Crystal record: TaCuTe2 (P21/m)

TaCuTe2 was built from NbCuTe2 (P21/m) by replacing Nb by Ta.

r2SCAN: meta-GGA DFT (VASP), gave the structure
PBEsol: plane-wave DFT (VASP), relaxed for itself
PET-OMat-S: machine-learned potential, relaxed for itself

Computing times, on virtual CPUs of a shared Intel Xeon server
Method | k-points | One run
r2SCAN (VASP) | 6×10×5 | not given
r2SCAN (GPAW) | 6×10×5 | 3.2 min on 8 CPUs
PBEsol (VASP) | 6×10×5 | not given
OFR2 (VASP) | 6×10×5 | not given
HSE06 (VASP) | 3×6×3 | not given
PET-OMat-S | n/a | under 1 s on 1 CPU
One run is the wall time to compute the 8-atom cell from scratch, at fixed geometry with those k-points, plus any analysis of its bands, orbitals and charges, which differs between methods.

The density of states is a broadened average over interpolated bands, and can be 20% or more from the value at the Fermi level itself.

The crystal is monoclinic (P21/m). Its primitive cell in extended XYZ format, in Å:
8
Lattice="6.7268 0 -0.0396 0 3.8468 0 -2.252 0 6.9538" pbc="T T T"
Cu 0.498 2.885 0.636
Cu 3.977 0.962 6.279
Ta 1.077 2.885 3.505
Ta 3.397 0.962 3.409
Te 2.951 2.885 1.448
Te 1.524 0.962 5.466
Te 5.084 2.885 4.868
Te -0.609 0.962 2.046

At 0 K, PET-OMat-S finds no imaginary vibration in a supercell of 32 atoms.

Method | Formation energy (eV/atom) | Volume per atom (Å³) | Bulk modulus (GPa) | Density of states at E_F (states/eV per atom)
r2SCAN | −0.289 | 22.45 | n/a | 0.28
PBEsol | −0.247 | 21.53 | n/a | 0.31
PET-OMat-S | −0.241 | 22.55 | 70 | n/a

It has no band gap in r2SCAN, and the states at the Fermi level are mainly Ta d and Te p.